Crystal record: CoNiCu (C2/m)

The starting structure is that of Co (Fm-3m), with 1/3 of the Co replaced by Cu and 1/3 of the Co replaced by Ni in one ordered arrangement.

Quantum ESPRESSO relaxed the cell in PBEsol, with GBRV 1.5 ultrasoft PBEsol pseudopotentials, cutoffs of 45 Ry for the orbitals and 360 Ry for the density, and Gaussian smearing of 0.1 eV. That geometry also served for all-electron LDA (FLEUR). A copy was also relaxed with the machine-learned potential PET-OMat-S.

Computing times, on virtual CPUs of a shared server
Method | k-points | One run
PBEsol (Quantum ESPRESSO) | 14×9×14 | 6.1 min on 16 CPUs
LDA (FLEUR) | 14×9×14 | not given
PET-OMat-S | n/a | under 1 s on 1 CPU
One run is the wall time to compute the 6-atom cell from scratch, at fixed geometry with those k-points, plus any analysis of its bands, orbitals and charges, which differs between methods.

The density of states is a broadened average over interpolated bands, and can be 20% or more from the value at the Fermi level itself. The spins were started parallel, and another order may lie lower.

{"space_group": "C2/m (No. 12)", "abc_angstrom": [12.85, 2.45, 4.302], "angles": [90, 108.77, 90], "sites": [["Co", "4i", 0.5786, 0, 0.4164], ["Ni", "4i", 0.0809, 0, 0.9158], ["Cu", "4i", 0.2497, 0, 0.7492]]}

At 0 K, PET-OMat-S finds no imaginary vibration in a supercell of 48 atoms. In PBEsol it is unstable against its elements.

Property | PBEsol | PET-OMat-S | LDA
Formation energy (eV/atom) | 0.053 | 0.051 | n/a
Spin moment per atom (μB) | 0.75 | n/a | 0.69
Volume per atom (Å³) | 10.68 | 11.14 | n/a
Bulk modulus (GPa) | n/a | 175 | n/a
Density of states at E_F (states/eV per atom) | 0.91 | n/a | 0.97

It has no band gap in PBEsol, and the states at the Fermi level are mainly Co d and Ni d.